Relaxed structures: WSe2

In WSe2, one W atom in 8 was replaced by Al, Lu or Ir. All runs used one cell of 24 atoms, in which the atoms and the lattice relaxed.

Al substituting for W in WSe2 (P63/mmc), 1 in 8, relaxed in r2SCAN+D3(BJ) (our DFT code):
{"group": "P-6m2", "cell": {"a": 6.677, "c": 12.943}, "sites": [["Al", "1a", 0, 0, 0], ["Se", "2g", 0, 0, 0.3726], ["Se", "2i", "2/3", "1/3", 0.1267], ["Se", "6n", 0.0001, 0.5, 0.3726], ["Se", "6n", 0.1666, 0.3333, 0.1264], ["W", "1f", "2/3", "1/3", 0.5], ["W", "3j", 0.0007, 0.5004, 0], ["W", "3k", 0.1667, 0.3333, 0.5]]}

Al substituting for W in WSe2 (P63/mmc), 1 in 8, relaxed in rVV10 (our DFT code):
{"group": "P-6m2", "cell": {"a": 6.79, "c": 13.042}, "sites": [["Al", "1a", 0, 0, 0], ["Se", "2g", 0, 0, 0.3712], ["Se", "2i", "2/3", "1/3", 0.1285], ["Se", "6n", 0.0001, 0.5001, 0.3711], ["Se", "6n", 0.1667, 0.3333, 0.1277], ["W", "1f", "2/3", "1/3", 0.5], ["W", "3j", 0.5001, 0.0002, 0], ["W", "3k", 0.1666, 0.3333, 0.5]]}

Al substituting for W in WSe2 (P63/mmc), 1 in 8, relaxed in r2SCAN+rVV10 (our DFT code):
{"group": "P-6m2", "cell": {"a": 6.682, "c": 13.002}, "sites": [["Al", "1a", 0, 0, 0], ["Se", "2g", 0, 0, 0.3731], ["Se", "2i", "2/3", "1/3", 0.1262], ["Se", "6n", 0.0001, 0.5, 0.373], ["Se", "6n", 0.1667, 0.3334, 0.126], ["W", "1f", "2/3", "1/3", 0.5], ["W", "3j", 0.0007, 0.5003, 0], ["W", "3k", 0.1667, 0.3333, 0.5]]}

Al substituting for W in WSe2 (P63/mmc), 1 in 8, relaxed in HSE06+D3(BJ) (VASP):
{"group": "P-6m2", "cell": {"a": 6.55, "c": 12.4}, "sites": [["Al", "1a", 0, 0, 0], ["Se", "2g", 0, 0, 0.367], ["Se", "2i", "2/3", "1/3", 0.1325], ["Se", "6n", 0.0002, 0.5001, 0.3668], ["Se", "6n", 0.1664, 0.3329, 0.132], ["W", "1f", "2/3", "1/3", 0.5], ["W", "3j", 0.0002, 0.5001, 0], ["W", "3k", 0.1667, 0.3334, 0.5]]}

Lu substituting for W in WSe2 (P63/mmc), 1 in 8, spin-polarized, relaxed in r2SCAN+D3(BJ) (our DFT code):
{"group": "P-6m2", "cell": {"a": 6.73, "c": 13.002}, "sites": [["Lu", "1a", 0, 0, 0], ["Se", "2g", 0, 0, 0.3739], ["Se", "2i", "2/3", "1/3", 0.1215], ["Se", "6n", 0.1743, 0.3487, 0.1328], ["Se", "6n", 0.5001, 0.0002, 0.3739], ["W", "1f", "2/3", "1/3", 0.5], ["W", "3j", 0.0148, 0.5074, 0], ["W", "3k", 0.1667, 0.3334, 0.5]]}

Lu substituting for W in WSe2 (P63/mmc), 1 in 8, spin-polarized, relaxed in rVV10 (our DFT code) (doubtful):
{"group": "P-6m2", "cell": {"a": 6.829, "c": 13.103}, "sites": [["Lu", "1a", 0, 0, 0], ["Se", "2g", 0, 0, 0.3725], ["Se", "2i", "2/3", "1/3", 0.1198], ["Se", "6n", 0.1725, 0.345, 0.1354], ["Se", "6n", 0.5001, 0.0001, 0.3722], ["W", "1f", "2/3", "1/3", 0.5], ["W", "3j", 0.0252, 0.5126, 0], ["W", "3k", 0.1668, 0.3336, 0.5]]}

Lu substituting for W in WSe2 (P63/mmc), 1 in 8, spin-polarized, relaxed in r2SCAN+rVV10 (our DFT code):
{"group": "P-6m2", "cell": {"a": 6.739, "c": 13.013}, "sites": [["Lu", "1a", 0, 0, 0], ["Se", "2g", 0, 0, 0.374], ["Se", "2i", "2/3", "1/3", 0.1209], ["Se", "6n", 0.1741, 0.3482, 0.1324], ["Se", "6n", 0.5, 0.0001, 0.374], ["W", "1f", "2/3", "1/3", 0.5], ["W", "3j", 0.0159, 0.5079, 0], ["W", "3k", 0.1667, 0.3335, 0.5]]}

Ir substituting for W in WSe2 (P63/mmc), 1 in 8, relaxed in r2SCAN+D3(BJ) (our DFT code):
24
Lattice="6.5509 0.0001 0 -3.2754 5.791 0 0 0 13.0518" pbc="T T T"
Se -0.008 3.98 1.482
Se 3.267 3.747 1.614
Se 1.556 0.926 1.659
Se 4.98 0.927 1.66
W 3.267 1.855 3.261
Ir -0.009 2.295 3.261
W -1.613 4.722 3.261
W 1.597 4.722 3.261
Se 1.556 0.926 4.862
Se 4.98 0.927 4.861
Se 3.267 3.747 4.908
Se -0.008 3.98 5.04
Se -0.009 1.94 8.129
Se 3.266 1.933 8.122
Se -1.65 4.835 8.128
Se 1.632 4.835 8.128
W 1.631 0.967 9.787
W 4.902 0.967 9.787
W -0.009 3.864 9.787
W 3.266 3.855 9.787
Se -0.009 1.94 11.445
Se -1.65 4.835 11.445
Se 1.632 4.835 11.445
Se 3.266 1.933 11.452

Ir substituting for W in WSe2 (P63/mmc), 1 in 8, relaxed in rVV10 (our DFT code):
24
Lattice="6.664 0.0001 0 -3.3319 5.8868 0 0 0 13.1684" pbc="T T T"
Se -0.009 4.046 1.463
Se 3.323 3.814 1.612
Se 1.586 0.939 1.658
Se 5.06 0.939 1.658
W 3.323 1.891 3.29
Ir -0.009 2.331 3.29
W -1.628 4.795 3.29
W 1.61 4.795 3.29
Se 1.586 0.939 4.921
Se 5.06 0.939 4.921
Se 3.323 3.814 4.968
Se -0.009 4.046 5.117
Se -0.009 1.972 8.184
Se 3.323 1.966 8.175
Se -1.679 4.916 8.184
Se 1.661 4.916 8.184
W 1.66 0.984 9.874
W 4.986 0.984 9.874
W -0.009 3.929 9.874
W 3.323 3.918 9.874
Se -0.009 1.972 11.564
Se 3.323 1.966 11.573
Se -1.679 4.916 11.564
Se 1.661 4.916 11.564

Ir substituting for W in WSe2 (P63/mmc), 1 in 8, relaxed in r2SCAN+rVV10 (our DFT code):
24
Lattice="6.5556 0 0 -3.2778 5.7946 0 0 0 13.1244" pbc="T T T"
Se -0.009 3.983 1.497
Se 3.269 3.75 1.63
Se 1.555 0.928 1.677
Se 4.984 0.929 1.677
W 3.269 1.857 3.279
Ir -0.009 2.297 3.279
W -1.613 4.725 3.279
W 1.596 4.725 3.279
Se 1.555 0.928 4.881
Se 4.984 0.929 4.88
Se 3.269 3.75 4.927
Se -0.009 3.983 5.061
Se -0.009 1.94 8.181
Se 3.269 1.934 8.174
Se -1.651 4.837 8.181
Se 1.633 4.837 8.181
W 1.632 0.966 9.841
W 4.906 0.966 9.841
W -0.009 3.866 9.841
W 3.269 3.856 9.841
Se -0.009 1.94 11.501
Se 3.269 1.934 11.508
Se -1.651 4.837 11.501
Se 1.633 4.837 11.501

Ir substituting for W in WSe2 (P63/mmc), 1 in 8, relaxed in HSE06+D3(BJ) (VASP):
24
Lattice="6.4124 0 0 -3.2063 5.6931 0 0 0 12.4921" pbc="T T T"
Se -0.009 3.918 1.353
Se 1.517 0.909 1.513
Se 4.878 0.909 1.513
Se 3.197 3.672 1.469
W 3.198 1.812 3.121
Ir -0.009 2.253 3.121
W -1.599 4.648 3.121
W 1.581 4.648 3.121
Se 1.517 0.909 4.728
Se 4.878 0.909 4.728
Se 3.197 3.672 4.773
Se -0.009 3.918 4.888
Se -0.008 1.912 7.708
Se 3.198 1.899 7.697
Se -1.618 4.757 7.707
Se 1.602 4.757 7.707
W 1.597 0.951 9.367
W 4.799 0.951 9.367
W -0.008 3.802 9.367
W 3.198 3.785 9.367
Se -0.008 1.912 11.026
Se 3.198 1.899 11.037
Se -1.618 4.757 11.027
Se 1.602 4.757 11.027
